Tetragonal ScCr2Si3 from first principles

The starting structure is that of ScNi2Si3 (I4/mmm), with Ni replaced by Cr.

Method
VASP relaxed the atoms and the lattice in PBE, with PBE PAW potentials (Si, Sc_sv, Cr_pv), a 520 eV cutoff, Gaussian smearing of 0.1 eV and 7×7×7 k-points along the computed cell's own vectors. The spins are collinear and spin–orbit coupling is left out, so no moment has an orbital part. An atom's moment is the part within a sphere round it, so the atoms' moments needn't add up to the cell's. In a test, such moments on V to Ni lay typically 0.2 to 0.4 μB from measured ordered moments. In a test, a search of spin orders like the one below ended with antiparallel spins for three in four known antiferromagnets, and with parallel ones for seven in eight ferromagnets.

Computing times, on virtual CPUs of a shared Intel Xeon server
Method | k-points | Work | Runs | Total CPU time
PBE (VASP) | 7×7×7 | 1 cell of 12 atoms, relaxed | 8 | 9.1 h
A total includes any relaxation, mostly from another method's geometry, and further runs for band edges, spin states, other properties or references, whose cells and meshes can differ.

The PBE formation energy is against the pure elements, each relaxed by the same method, and has no fitted corrections. In a test on known compounds, such values lay typically 0.05 eV per atom from measured enthalpies, and over 0.18 in one case of ten. It doesn't show whether the crystal is stable against other compounds.

Structure
The crystal is tetragonal, I4/mmm (No. 139), with a = 3.686 Å, c = 26.677 Å. These and the sites are of the conventional cell, and the computed one has 12 atoms.

Element | Site | Position | Spin moment in PBE (μB)
Si | 8g | 0, 1/2, 0.0445 | −0.02
Si | 4e | 0, 0, 0.3103 | 0.00
Sc | 4e | 0, 0, 0.1507 | −0.01
Cr | 4d | 0, 1/2, 1/4 | −0.13
Cr | 4e | 0, 0, 0.4023 | 0.99

Results
Property | Method and value
Net spin moment of the 12-atom cell | PBE gives 1.67 μB
Formation energy | PBE gives −0.200 eV/atom
Volume | PBE gives 15.10 Å³ per atom

In PBE the state given has parallel spins, and no gap or one of under 0.1 eV. Its spins started with sizes of 3 μB on Cr. The crystal was first relaxed from a start with parallel spins, and two other patterns of signs were then tried at that geometry. The first state is the one given. The nearest other had antiparallel spins that cancel, and lay within 1 meV per atom of Cr of it, above or below. So small a difference leaves the true order open. The relaxation kept the symmetry of the atoms and their starting spins. Any distortions of under 0.02 Å were then averaged out.